Trigonal Ti8Al2CN5 from first principles

The starting structure is that of Ti4AlN3 (P6_3/mmc), with 1/6 of the N replaced by C in one ordered arrangement.

We optimised the atoms and lattice with plane-wave r2SCAN in our DFT code, keeping the symmetry. For comparison we relaxed it with PBEsol (our DFT code), the machine-learned potential MACE-MPA-0 and the hybrid HSE06 (our DFT code).

Computing times, on virtual CPUs of a shared AMD EPYC server
Method | k-points | One run
r2SCAN (our DFT code) | 13×13×2 | 59 s on 2 CPUs
r2SCAN (VASP) | 13×13×2 | not given
PBEsol (our DFT code) | 13×13×2 | 61 s on 1 CPU
OFR2 (VASP) | 13×13×2 | not given
r2SCAN (our DFT code, second run) | 13×13×2 | 66 s on 1 CPU
HSE06 (our DFT code) | 12×12×2 | 82 s on 8 CPUs
MACE-MPA-0 | n/a | under 1 s on 1 CPU
One run is the wall time to compute the 16-atom cell from scratch, at fixed geometry with those k-points, plus any analysis of its bands, orbitals and charges, which differs between methods.

The formation energy's elemental references include diamond-cubic C. HSE06 tends to make a metal's bands too wide and its moments too large, so a GGA is often nearer to measurement. The density of states is a broadened average over interpolated bands, and can be 20% or more from the value at the Fermi level itself. The k-mesh alone can make changes of about 3% in the density of states, so its trend here is hardly resolved.

data_Ti8Al2CN5
_symmetry_space_group_name_H-M 'P-3m1'
_symmetry_Int_Tables_number 164
_cell_length_a 2.992
_cell_length_b 2.992
_cell_length_c 23.418
_cell_angle_alpha 90
_cell_angle_beta 90
_cell_angle_gamma 120
loop_
_atom_site_label
_atom_site_fract_x
_atom_site_fract_y
_atom_site_fract_z
C1 0 0 0
N1 0.6667 0.3333 0.1071
N2 0.6667 0.3333 0.3951
N3 0 0 0.5
Al1 0.3333 0.6667 0.2506
Ti1 0.3333 0.6667 0.4464
Ti2 0 0 0.3462
Ti3 0 0 0.1559
Ti4 0.3333 0.6667 0.0531

Property | Method and value
Formation energy (eV/atom) | r2SCAN gives −1.535, PBEsol gives −1.507, MACE-MPA-0 gives −1.389, HSE06 gives −1.483
Bulk modulus (GPa) | PBEsol gives 208, MACE-MPA-0 gives 206
Density of states within 0.4 eV of E_F (states/eV per atom) | r2SCAN gives 0.32, PBEsol gives 0.34, HSE06 gives 0.22
Shear modulus (GPa) | PBEsol gives 158, MACE-MPA-0 gives 144

At 0 K, PBEsol finds no imaginary vibration at the zone centre.